Relaxed structures: VPd12

The amount of Pt in VPd12 was varied, by putting it in place of one Pd atom in cells of 26 and 13 atoms. In each cell the atoms and the lattice relaxed.

VPd12 (Im-3), relaxed in PBEsol:
{"group": "Im-3", "cell": {"a": 7.278}, "sites": [["Pd", "24g", 0, 0.3072, 0.1829], ["V", "2a", 0, 0, 0]]}

VPd12 (Im-3), relaxed in r2SCAN+SOC:
{"group": "Im-3", "cell": {"a": 7.338}, "sites": [["Pd", "24g", 0, 0.3067, 0.1828], ["V", "2a", 0, 0, 0]]}

VPd12 (Im-3), relaxed in HSE06:
{"group": "Im-3", "cell": {"a": 7.337}, "sites": [["Pd", "24g", 0, 0.3063, 0.1815], ["V", "2a", 0, 0, 0]]}

Pt substituting for Pd in VPd12 (Im-3), 4.17% Pt, relaxed in r2SCAN:
26
Lattice="-7.3382 -0.0059 0 -0.0059 -7.3445 0 0 0 7.3351" pbc="T T T"
V -0.019 -7.34 0
Pd -5.079 -6.015 0
Pt -2.229 -5.997 0
Pd -5.093 -1.356 0
Pd -2.268 -1.334 0
Pd -7.332 -5.094 1.343
Pd -0.009 -2.247 1.341
Pd -5.02 -3.678 1.419
Pd -2.337 -3.675 1.41
Pd -5.995 -0.008 2.249
Pd -3.666 -5.927 2.322
Pd -3.673 -1.429 2.329
Pd -1.343 -0.001 2.259
Pd -5.914 -5.023 3.668
Pd -1.42 -5.008 3.668
V -3.674 -3.674 3.668
Pd -5.928 -2.338 3.668
Pd -1.424 -2.333 3.668
Pd -3.666 -5.927 5.013
Pd -3.673 -1.429 5.006
Pd -5.995 -0.008 5.086
Pd -1.343 -0.001 5.076
Pd -5.02 -3.678 5.916
Pd -2.337 -3.675 5.925
Pd -7.332 -5.094 5.992
Pd -0.009 -2.247 5.994

Pt substituting for Pd in VPd12 (Im-3), 4.17% Pt, relaxed in PBEsol:
26
Lattice="-7.279 -0.0032 0 -0.0032 -7.2847 0 0 0 7.2762" pbc="T T T"
V -0.012 -7.284 0
Pd -5.035 -5.961 0
Pt -2.217 -5.948 0
Pd -5.046 -1.341 0
Pd -2.249 -1.326 0
Pd -7.272 -5.047 1.332
Pd -0.006 -2.234 1.331
Pd -4.977 -3.645 1.404
Pd -2.315 -3.645 1.397
Pd -1.335 -7.284 2.242
Pd -5.947 -0.006 2.235
Pd -3.637 -5.881 2.305
Pd -3.642 -1.411 2.31
Pd -5.871 -4.98 3.638
Pd -1.403 -4.968 3.638
V -3.643 -3.642 3.638
Pd -5.882 -2.317 3.638
Pd -1.407 -2.312 3.638
Pd -1.335 -7.284 5.034
Pd -3.637 -5.881 4.972
Pd -3.642 -1.411 4.966
Pd -5.947 -0.006 5.041
Pd -7.272 -5.047 5.945
Pd -4.977 -3.645 5.873
Pd -2.315 -3.645 5.879
Pd -0.006 -2.234 5.945

Pt substituting for Pd in VPd12 (Im-3), 4.17% Pt, relaxed in r2SCAN+SOC:
26
Lattice="-7.3385 -0.0062 0 -0.0062 -7.3451 0 0 0 7.3338" pbc="T T T"
V -0.016 -7.343 0
Pd -5.078 -6.015 0
Pt -2.23 -5.995 0
Pd -5.093 -1.356 0
Pd -2.267 -1.331 0
Pd -7.333 -5.096 1.342
Pd -0.009 -2.248 1.341
Pd -5.02 -3.678 1.418
Pd -2.337 -3.676 1.408
Pd -5.995 -0.008 2.249
Pd -1.349 -7.346 2.257
Pd -3.666 -5.928 2.321
Pd -3.674 -1.43 2.329
Pd -5.915 -5.024 3.667
Pd -1.422 -5.009 3.667
V -3.675 -3.674 3.667
Pd -5.928 -2.339 3.667
Pd -1.425 -2.334 3.667
Pd -3.666 -5.928 5.013
Pd -3.674 -1.43 5.005
Pd -1.349 -7.346 5.077
Pd -5.995 -0.008 5.085
Pd -5.02 -3.678 5.915
Pd -2.337 -3.676 5.926
Pd -7.333 -5.096 5.992
Pd -0.009 -2.248 5.993

Pt substituting for Pd in VPd12 (Im-3), 4.17% Pt, relaxed in HSE06:
26
Lattice="-7.3391 -0.0096 0 -0.0096 -7.3424 0 0 0 7.3342" pbc="T T T"
V -0.022 -7.339 0
Pd -5.081 -6.03 0
Pt -2.227 -6.001 0
Pd -5.099 -1.357 0
Pd -2.273 -1.317 0
Pd -7.339 -5.099 1.333
Pd -0.01 -2.241 1.332
Pd -5.013 -3.688 1.422
Pd -2.346 -3.671 1.408
Pd -6.003 -0.008 2.245
Pd -3.662 -5.927 2.329
Pd -3.676 -1.436 2.336
Pd -1.333 -0.002 2.256
Pd -5.911 -5.016 3.667
Pd -1.427 -4.996 3.667
V -3.684 -3.671 3.667
Pd -5.927 -2.348 3.667
Pd -1.43 -2.341 3.667
Pd -3.662 -5.927 5.005
Pd -3.676 -1.436 4.998
Pd -6.003 -0.008 5.089
Pd -1.333 -0.002 5.078
Pd -5.013 -3.688 5.912
Pd -2.346 -3.671 5.926
Pd -7.339 -5.099 6.001
Pd -0.01 -2.241 6.002

Pt substituting for Pd in VPd12 (Im-3), 8.33% Pt, relaxed in r2SCAN:
13
Lattice="-3.6635 3.6708 3.6663 3.6635 -3.6708 3.6663 3.6749 3.6823 -3.6663" pbc="T T T"
Pd 2.324 3.679 -1.41
V 7.322 0.016 0
Pd 2.261 1.339 0
Pt 5.112 1.357 0
Pd 0.011 2.251 1.341
Pd 0.008 5.106 1.346
Pd 2.324 3.679 1.41
Pd 3.675 -1.42 2.325
Pd 1.339 -0.002 2.255
Pd 3.672 1.435 2.32
Pd -1.417 2.328 3.666
Pd 1.417 2.34 3.666
Pd 1.339 -0.002 5.078

Pt substituting for Pd in VPd12 (Im-3), 8.33% Pt, relaxed in PBEsol:
13
Lattice="-3.6369 3.6436 3.638 3.6369 -3.6436 3.638 3.6432 3.65 -3.638" pbc="T T T"
Pd 2.304 3.649 -1.397
V 7.269 0.009 0
Pd 2.244 1.33 0
Pt 5.063 1.342 0
Pd 0.008 2.237 1.331
Pd 0.004 5.059 1.335
Pd 2.304 3.649 1.397
Pd 1.329 -0.003 2.239
Pd 3.645 -1.407 2.307
Pd 3.641 1.416 2.303
Pd -1.403 2.311 3.638
Pd 1.402 2.317 3.638
Pd 1.329 -0.003 5.037

Pt substituting for Pd in VPd12 (Im-3), 8.33% Pt, relaxed in r2SCAN+SOC:
13
Lattice="-3.6637 3.671 3.6655 3.6637 -3.671 3.6655 3.6751 3.6824 -3.6655" pbc="T T T"
Pd 2.324 3.68 -1.411
V 7.326 0.015 0
Pd 2.262 1.339 0
Pt 5.112 1.359 0
Pd 0.01 2.25 1.34
Pd 0.008 5.105 1.347
Pd 2.324 3.68 1.411
Pd 3.674 -1.421 2.325
Pd 1.339 -0.003 2.256
Pd 3.672 1.434 2.318
Pd -1.419 2.328 3.666
Pd 1.417 2.343 3.666
Pd 1.339 -0.003 5.075

Pt substituting for Pd in VPd12 (Im-3), 8.33% Pt, relaxed in HSE06:
13
Lattice="-3.6614 3.6641 3.6626 3.6614 -3.6641 3.6626 3.6782 3.6809 -3.6626" pbc="T T T"
Pd 2.337 3.671 -1.411
V 7.318 0.024 0
Pd 2.262 1.327 0
Pt 5.117 1.352 0
Pd 0.009 2.245 1.331
Pd 0.018 5.101 1.337
Pd 2.337 3.671 1.411
Pd 3.671 -1.419 2.332
Pd 1.331 0.003 2.255
Pd 3.679 1.437 2.325
Pd -1.419 2.332 3.663
Pd 1.418 2.355 3.663
Pd 1.331 0.003 5.07
